Relaxed structures: NbN

Hydrostatic pressure was applied to NbN. The atoms and the lattice relaxed at each pressure.

NbN (P-6m2), at 4 GPa, relaxed in PBEsol (VASP):
{"group": "P-6m2", "cell": {"a": 2.922, "c": 2.846}, "sites": [["N", "1e", "2/3", "1/3", 0], ["Nb", "1b", 0, 0, 0.5]]}

NbN (P-6m2), at 4 GPa, relaxed in PBE (ABINIT):
{"group": "P-6m2", "cell": {"a": 2.949, "c": 2.874}, "sites": [["N", "1e", "2/3", "1/3", 0], ["Nb", "1b", 0, 0, 0.5]]}

NbN (P-6m2), at 8 GPa, relaxed in PBEsol (VASP):
{"group": "P-6m2", "cell": {"a": 2.91, "c": 2.837}, "sites": [["N", "1e", "2/3", "1/3", 0], ["Nb", "1b", 0, 0, 0.5]]}

NbN (P-6m2), at 8 GPa, relaxed in PBE (ABINIT):
{"group": "P-6m2", "cell": {"a": 2.937, "c": 2.864}, "sites": [["N", "1e", "2/3", "1/3", 0], ["Nb", "1b", 0, 0, 0.5]]}

NbN (P-6m2), at 12 GPa, relaxed in PBE (ABINIT):
{"group": "P-6m2", "cell": {"a": 2.925, "c": 2.855}, "sites": [["N", "1e", "2/3", "1/3", 0], ["Nb", "1b", 0, 0, 0.5]]}
